Orthorhombic Zr3CuAuIn from first principles

Zr3CuAuIn was derived from Zr3Au2In (P4/mmm) by making a 2 + 2 superlattice of Au and Cu (110) planes (on the ordered crystal's own axes).

Method
VASP relaxed the cell in r2SCAN, with PBE PAW potentials (Cu, Zr_sv, In_d, Au), a 500 eV cutoff, Gaussian smearing of 0.1 eV. A copy was also relaxed with PBEsol (GPAW) and the machine-learned potential PET-MAD-S 1.6.

Computing times, on virtual CPUs of a shared Intel Xeon server
Method | k-points | One run
r2SCAN (VASP) | 8×4×3 | not given
PBEsol (GPAW) | 8×4×3 | 14 min on 8 CPUs
PET-MAD-S 1.6 | n/a | under 1 s on 1 CPU
One run is the wall time to compute the 24-atom cell from scratch, at fixed geometry with those k-points, plus any analysis of its bands, orbitals and charges, which differs between methods.

The density of states is a broadened average over interpolated bands, and can be 20% or more from the value at the Fermi level itself.

Structure
The crystal is orthorhombic (Pmma). Its primitive cell in extended XYZ format, in Å:
24
Lattice="0 4.3881 0 0 0 8.8021 12.154 0 0" pbc="T T T"
Zr 0 0 0.066
Zr 0 0 4.343
Zr 0 2.194 2.134
Zr 0 2.194 6.66
Zr 8.375 0 0.03
Zr 8.28 0 4.38
Zr 8.375 2.194 2.17
Zr 8.28 2.194 6.623
Zr 3.779 0 0.03
Zr 3.874 0 4.38
Zr 3.779 2.194 2.17
Zr 3.874 2.194 6.623
In 6.077 2.194 0.023
In 6.077 2.194 4.375
In 6.077 0 2.177
In 6.077 0 6.628
Cu 10.23 2.194 0.039
Cu 10.23 0 2.162
Cu 1.924 2.194 0.039
Cu 1.924 0 2.162
Au 10.22 2.194 4.358
Au 10.22 0 6.645
Au 1.934 2.194 4.358
Au 1.934 0 6.645

Properties
Property | r2SCAN | PBEsol | PET-MAD-S 1.6
Formation energy (eV/atom) | −0.352 | −0.365 | −0.330
Volume per atom (Å³) | 19.56 | 18.93 | 19.55
Bulk modulus (GPa) | n/a | n/a | 99
Density of states within 0.4 eV of E_F (states/eV per atom) | 0.86 | 0.87 | n/a

It has no band gap in r2SCAN, and the states at the Fermi level are mainly Zr d.

Stability
At 0 K, PET-MAD-S 1.6 finds no imaginary vibration in a supercell of 48 atoms.